KNa7B4O10 (P1)

KNa7B4O10 was built from Na4B2O5 (C2/c) by replacing 12.5% of the Na by Li in an ordered pattern, then replacing Li by K.

Method
We optimised the atoms and lattice with plane-wave PBE in VASP. We then ran the hybrid HSE06@PBE (GPAW) on the result. For comparison we relaxed it with the machine-learned potential MACE-MPA-0.

Computing times, on virtual CPUs of a shared server
Method | k-points | One run
PBE (VASP) | 3×3×3 | not given
r2SCAN (Quantum ESPRESSO) | 3×3×3 | 2.2 min on 16 CPUs
HSE06@PBE (GPAW) | 2×2×2 | not given
MACE-MPA-0 | n/a | under 1 s on 1 CPU
One run is the wall time to compute the 22-atom cell from scratch, at fixed geometry with those k-points, plus any analysis of its bands, orbitals and charges, which differs between methods.

Properties
Band gap (eV): PBE gives 3.65, HSE06@PBE gives 5.36
Formation energy (eV/atom): PBE gives −2.084, MACE-MPA-0 gives −2.201
Volume per atom (Å³): PBE gives 12.31, MACE-MPA-0 gives 12.41
Bulk modulus (GPa): MACE-MPA-0 gives 46

In PBE the gap is nearly direct; the valence edge is mainly O p; the conduction edge is mainly Na s and O s.

Stability
At 0 K, MACE-MPA-0 finds no imaginary vibration at the zone centre.

Structure
The crystal is triclinic (P1). Its primitive cell in fractional coordinates:
a, b, c = 6.889, 6.801, 6.377 Å; α, β, γ = 106.1°, 105.76°, 75.11°
B 0.7432 0.0721 0.3292
B 0.913 0.2724 0.1689
B 0.2642 0.92 0.6787
B 0.0694 0.7326 0.8214
O 0.0849 0.9144 0.7548
O 0.9172 0.1005 0.2635
O 0.2458 0.6236 0.9322
O 0.3578 0.7401 0.5534
O 0.7131 0.8721 0.287
O 0.0913 0.3463 0.2181
O 0.3221 0.1092 0.7332
O 0.8785 0.6865 0.7796
O 0.6245 0.2461 0.4366
O 0.7346 0.345 0.0293
K 0.3174 0.9779 0.2506
Na 0.0376 0.6968 0.2385
Na 0.687 0.0318 0.7302
Na 0.9868 0.3174 0.7885
Na 0.6085 0.6618 0.924
Na 0.3255 0.4025 0.5746
Na 0.4043 0.3352 0.0749
Na 0.6733 0.5959 0.4327